Relaxed structures: SiC

In SiC, every Si atom was replaced by Ti, Sn or Hf. Each began in the structure of SiC, and the atoms and the lattice relaxed within its symmetry.

SiC (P63mc), relaxed in revTPSS (VASP):
{"group": "P6_3mc", "cell": {"a": 3.078, "c": 10.078}, "sites": [["C", "2a", 0, 0, 0.4995], ["C", "2b", "1/3", "2/3", 0.7502], ["Si", "2a", 0, 0, 0.3121], ["Si", "2b", "1/3", "2/3", 0.5622]]}

TiC (P63mc), unstable to distortion according to a learned potential, relaxed in PBEsol (GPAW):
{"group": "P6_3mc", "cell": {"a": 3.528, "c": 8.553}, "sites": [["C", "2a", 0, 0, 0.0378], ["C", "2b", "1/3", "2/3", 0.7905], ["Ti", "2a", 0, 0, 0.2723], ["Ti", "2b", "1/3", "2/3", 0.5234]]}

TiC (P63mc), unstable to distortion according to a learned potential, relaxed in RPBE (VASP):
{"group": "P6_3mc", "cell": {"a": 3.593, "c": 8.757}, "sites": [["C", "2a", 0, 0, 0.0387], ["C", "2b", "1/3", "2/3", 0.7829], ["Ti", "2a", 0, 0, 0.2731], ["Ti", "2b", "1/3", "2/3", 0.5293]]}

TiC (P63mc), unstable to distortion according to a learned potential, relaxed in revTPSS (VASP):
{"group": "P6_3mc", "cell": {"a": 3.553, "c": 8.597}, "sites": [["C", "2a", 0, 0, 0.0375], ["C", "2b", "1/3", "2/3", 0.7909], ["Ti", "2a", 0, 0, 0.2725], ["Ti", "2b", "1/3", "2/3", 0.5231]]}

SnC (P63mc), relaxed in RPBE (VASP):
{"group": "P6_3mc", "cell": {"a": 3.625, "c": 11.848}, "sites": [["C", "2a", 0, 0, 0.4996], ["C", "2b", "1/3", "2/3", 0.7501], ["Sn", "2a", 0, 0, 0.3121], ["Sn", "2b", "1/3", "2/3", 0.5622]]}

SnC (P63mc), relaxed in revTPSS (VASP):
{"group": "P6_3mc", "cell": {"a": 3.577, "c": 11.692}, "sites": [["C", "2a", 0, 0, 0.4996], ["C", "2b", "1/3", "2/3", 0.7501], ["Sn", "2a", 0, 0, 0.3121], ["Sn", "2b", "1/3", "2/3", 0.5622]]}

SnC (P63mc), relaxed in PBE (CP2K):
{"group": "P6_3mc", "cell": {"a": 3.617, "c": 11.834}, "sites": [["C", "2a", 0, 0, 0.4995], ["C", "2b", "1/3", "2/3", 0.7501], ["Sn", "2a", 0, 0, 0.3122], ["Sn", "2b", "1/3", "2/3", 0.5621]]}

HfC (P63mc), relaxed in PBEsol (GPAW):
{"group": "P6_3mc", "cell": {"a": 3.781, "c": 9.253}, "sites": [["C", "2a", 0, 0, 0.0389], ["C", "2b", "1/3", "2/3", 0.7835], ["Hf", "2a", 0, 0, 0.2743], ["Hf", "2b", "1/3", "2/3", 0.5273]]}

HfC (P63mc), relaxed in revTPSS (VASP):
{"group": "P6_3mc", "cell": {"a": 3.757, "c": 9.313}, "sites": [["C", "2a", 0, 0, 0.0396], ["C", "2b", "1/3", "2/3", 0.7927], ["Hf", "2a", 0, 0, 0.2709], ["Hf", "2b", "1/3", "2/3", 0.5208]]}

HfC (P63mc), relaxed in PBE (CP2K):
{"group": "P6_3mc", "cell": {"a": 3.804, "c": 9.412}, "sites": [["C", "2a", 0, 0, 0.0379], ["C", "2b", "1/3", "2/3", 0.7724], ["Hf", "2a", 0, 0, 0.278], ["Hf", "2b", "1/3", "2/3", 0.5357]]}
